Relaxed structures: GaP

In strained GaP, one Ga atom in 16 was replaced by Al, Zn or Sn. All runs used one cell of 32 atoms, in which the atoms and the lattice normal to the strained plane relaxed.

GaP (I-4m2), under +2.4% of biaxial strain in the (001) plane, relaxed in PBEsol (VASP):
{"group": "I-4m2", "cell": {"a": 3.936, "c": 5.317}, "sites": [["Ga", "2a", 0, 0, 0], ["P", "2c", 0, 0.5, 0.25]]}

Al substituting for Ga in GaP (I-4m2), under +2.4% of biaxial strain in the (001) plane, 1 in 16, relaxed in PBEsol (VASP):
{"group": "I-42m", "cell": {"a": 11.131, "c": 10.642}, "sites": [["Al", "2a", 0, 0, 0], ["Ga", "2b", 0, 0, 0.5], ["Ga", "4c", 0, 0.5, 0], ["Ga", "8i", 0.2496, 0.2496, 0.5], ["Ga", "16j", 0.0001, 0.2502, 0.7499], ["P", "8i", 0.1248, 0.1248, 0.3749], ["P", "8i", 0.1254, 0.1254, 0.875], ["P", "16j", 0.1249, 0.375, 0.6249]]}

Zn substituting for Ga in GaP (I-4m2), under +2.4% of biaxial strain in the (001) plane, 1 in 16, relaxed in PBEsol (VASP):
{"group": "I-42m", "cell": {"a": 11.131, "c": 10.601}, "sites": [["Ga", "2b", 0, 0, 0.5], ["Ga", "4c", 0, 0.5, 0], ["Ga", "8i", 0.2496, 0.2496, 0.998], ["Ga", "16j", 0.0018, 0.2492, 0.751], ["P", "8i", 0.1245, 0.1245, 0.3743], ["P", "8i", 0.1245, 0.1245, 0.8764], ["P", "16j", 0.1247, 0.3745, 0.1247], ["Zn", "2a", 0, 0, 0]]}

Sn substituting for Ga in GaP (I-4m2), under +2.4% of biaxial strain in the (001) plane, 1 in 16, relaxed in PBEsol (VASP):
{"group": "I-42m", "cell": {"a": 11.131, "c": 10.688}, "sites": [["Ga", "2b", 0, 0, 0.5], ["Ga", "4c", 0, 0.5, 0], ["Ga", "8i", 0.2468, 0.2468, 0.5016], ["Ga", "16j", 0.0016, 0.2526, 0.2524], ["P", "8i", 0.1239, 0.1239, 0.3747], ["P", "8i", 0.1331, 0.1331, 0.8676], ["P", "16j", 0.1245, 0.3752, 0.1241], ["Sn", "2a", 0, 0, 0]]}
